Relaxed structures: NbMoO5

A uniaxial stress strained NbMoO5 along [001]. Positive strain is tensile. Indices refer to the conventional cell of the ordered crystal (Amm2). The atoms and the rest of the lattice relaxed, so that the only stress is the imposed one.

NbMoO5 (Amm2), spin-polarized, unstable to distortion according to a learned potential, relaxed in PBEsol (VASP):
{"group": "Amm2", "cell": {"a": 3.796, "b": 3.83, "c": 12.872}, "sites": [["Mo", "2a", 0, 0, 0.8453], ["Nb", "2a", 0, 0, 0.1385], ["O", "2a", 0, 0, 0.3329], ["O", "2a", 0, 0, 0.6846], ["O", "2a", 0, 0, 0.9973], ["O", "2b", 0.5, 0, 0.1561], ["O", "2b", 0.5, 0, 0.8454]]}

NbMoO5 (Amm2), -0.5% uniaxial strain along [001], spin-polarized, relaxed in PBEsol (VASP):
{"group": "Amm2", "cell": {"a": 3.797, "b": 3.838, "c": 12.807}, "sites": [["Mo", "2a", 0, 0, 0.8454], ["Nb", "2a", 0, 0, 0.1394], ["O", "2a", 0, 0, 0.3321], ["O", "2a", 0, 0, 0.684], ["O", "2a", 0, 0, 0.9973], ["O", "2b", 0.5, 0, 0.1563], ["O", "2b", 0.5, 0, 0.8454]]}

NbMoO5 (Amm2), -1% uniaxial strain along [001], spin-polarized, relaxed in PBEsol (VASP):
{"group": "Amm2", "cell": {"a": 3.799, "b": 3.847, "c": 12.743}, "sites": [["Mo", "2a", 0, 0, 0.8456], ["Nb", "2a", 0, 0, 0.1405], ["O", "2a", 0, 0, 0.331], ["O", "2a", 0, 0, 0.6835], ["O", "2a", 0, 0, 0.9973], ["O", "2b", 0.5, 0, 0.1564], ["O", "2b", 0.5, 0, 0.8456]]}

NbMoO5 (Amm2), -1.5% uniaxial strain along [001], spin-polarized, relaxed in PBEsol (VASP):
{"group": "Amm2", "cell": {"a": 3.8, "b": 3.856, "c": 12.679}, "sites": [["Mo", "2a", 0, 0, 0.8455], ["Nb", "2a", 0, 0, 0.1414], ["O", "2a", 0, 0, 0.3309], ["O", "2a", 0, 0, 0.6828], ["O", "2a", 0, 0, 0.9973], ["O", "2b", 0.5, 0, 0.157], ["O", "2b", 0.5, 0, 0.8452]]}

NbMoO5 (Amm2), -1.5% uniaxial strain along [001], other dimensions held, spin-polarized, relaxed in PBEsol (VASP):
{"group": "Amm2", "cell": {"a": 3.796, "b": 3.83, "c": 12.679}, "sites": [["Mo", "2a", 0, 0, 0.8457], ["Nb", "2a", 0, 0, 0.1409], ["O", "2a", 0, 0, 0.3311], ["O", "2a", 0, 0, 0.6831], ["O", "2a", 0, 0, 0.9971], ["O", "2b", 0.5, 0, 0.1566], ["O", "2b", 0.5, 0, 0.8454]]}
